Relaxed structures: HfZrTi2O8

In HfZrTi2O8, every Ti atom was replaced by Si, Ge or Nb. Each began in the structure of HfZrTi2O8, and the atoms and the lattice relaxed within its symmetry.

HfZrSi2O8 (Pm), held on the lattice of HfZrTi2O8, relaxed in PBE (VASP):
{"group": "Pm", "cell": {"a": 5.349, "b": 3.436, "c": 7.434, "beta": 103.42}, "sites": [["Hf", "1a", 0.9643, 0, 0.0917], ["O", "1a", 0.3643, 0, 0.722], ["O", "1a", 0.3914, 0, 0.1574], ["O", "1a", 0.8262, 0, 0.7139], ["O", "1a", 0.9739, 0, 0.3503], ["O", "1b", 0.1054, 0.5, 0.5912], ["O", "1b", 0.1334, 0.5, 0.0296], ["O", "1b", 0.5275, 0.5, 0.3982], ["O", "1b", 0.6775, 0.5, 0.0391], ["Si", "1a", 0.0515, 0, 0.5846], ["Si", "1b", 0.4476, 0.5, 0.1639], ["Zr", "1b", 0.537, 0.5, 0.6579]]}
